Relaxed structures: MgSO4

A uniaxial stress strained MgSO4 along [010]. Positive strain is tensile. The atoms and the rest of the lattice relaxed, so that the only stress is the imposed one.

MgSO4 (Cmcm), +0.8% uniaxial strain along [010], relaxed in PBEsol (VASP):
{"group": "Cmcm", "cell": {"a": 5.164, "b": 7.973, "c": 6.471}, "sites": [["Mg", "4a", 0, 0, 0], ["O", "8f", 0, 0.2477, 0.0618], ["O", "8g", 0.2358, 0.4601, 0.25], ["S", "4c", 0, 0.3488, 0.25]]}

MgSO4 (Cmcm), +1.6% uniaxial strain along [010], relaxed in PBEsol (VASP):
{"group": "Cmcm", "cell": {"a": 5.156, "b": 8.036, "c": 6.463}, "sites": [["Mg", "4a", 0, 0, 0], ["O", "8f", 0, 0.2466, 0.0619], ["O", "8g", 0.2358, 0.4581, 0.25], ["S", "4c", 0, 0.3473, 0.25]]}

MgSO4 (Cmcm), +2.4% uniaxial strain along [010], relaxed in PBEsol (VASP):
{"group": "Cmcm", "cell": {"a": 5.148, "b": 8.099, "c": 6.456}, "sites": [["Mg", "4a", 0, 0, 0], ["O", "8f", 0, 0.2454, 0.062], ["O", "8g", 0.2358, 0.4562, 0.25], ["S", "4c", 0, 0.3457, 0.25]]}

MgSO4 (Cmcm), +2.4% uniaxial strain along [010], other dimensions held, relaxed in PBEsol (VASP):
{"group": "Cmcm", "cell": {"a": 5.172, "b": 8.099, "c": 6.48}, "sites": [["Mg", "4a", 0, 0, 0], ["O", "8f", 0, 0.2451, 0.0626], ["O", "8g", 0.2352, 0.4558, 0.25], ["S", "4c", 0, 0.3456, 0.25]]}
